Relaxed structures: NaNiO2

In NaNiO2, the spins of the Ni atoms were started parallel, alternating in sign from one plane of Ni to the next, or absent. Indices refer to the conventional cell of the ordered crystal (Cmcm). On the hexagonal axes of the simpler crystal in which Na and Ni aren't told apart, (001) is of the type {0001}, (010) is of the type {10-10} and (110) is of the type {10-10}. The atoms, the lattice and the sizes of the moments relaxed in each state.

NaNiO2 (Cmcm), spins ferromagnetic, relaxed in PBEsol (VASP) (doubtful):
{"group": "Cmcm", "cell": {"a": 2.839, "b": 5.314, "c": 10.426}, "sites": [["Na", "4c", 0, 0.3206, 0.75], ["Ni", "4a", 0, 0, 0], ["O", "8f", 0, 0.3541, 0.0957]]}

NaNiO2 (Cmcm), spins alternating (001) planes, relaxed in PBEsol (VASP):
{"group": "Cmcm", "cell": {"a": 2.834, "b": 5.328, "c": 10.42}, "sites": [["Na", "4c", 0, 0.3198, 0.75], ["Ni", "4a", 0, 0, 0], ["O", "8f", 0, 0.3551, 0.0958]]}

NaNiO2 (Cmcm), spins alternating (010) planes, relaxed in PBEsol (VASP):
{"group": "Cmcm", "cell": {"a": 2.833, "b": 5.33, "c": 10.424}, "sites": [["Na", "4c", 0, 0.3196, 0.25], ["Ni", "4a", 0, 0, 0], ["O", "8f", 0, 0.3556, 0.596]]}

NaNiO2 (started in Cmcm), spins alternating (110) planes, relaxed in PBEsol (VASP):
{"group": "P2_1/m", "cell": {"a": 2.833, "b": 10.424, "c": 3.015, "beta": 117.94}, "sites": [["Na", "2e", 0.3207, 0.75, 0.6406], ["Ni", "2a", 0, 0, 0], ["O", "4f", 0.354, 0.0958, 0.7095]]}

NaNiO2 (Cmcm), no spin, relaxed in PBEsol (VASP) (doubtful):
{"group": "Cmcm", "cell": {"a": 2.82, "b": 5.408, "c": 10.368}, "sites": [["Na", "4c", 0, 0.3182, 0.75], ["Ni", "4a", 0, 0, 0], ["O", "8f", 0, 0.3577, 0.0952]]}
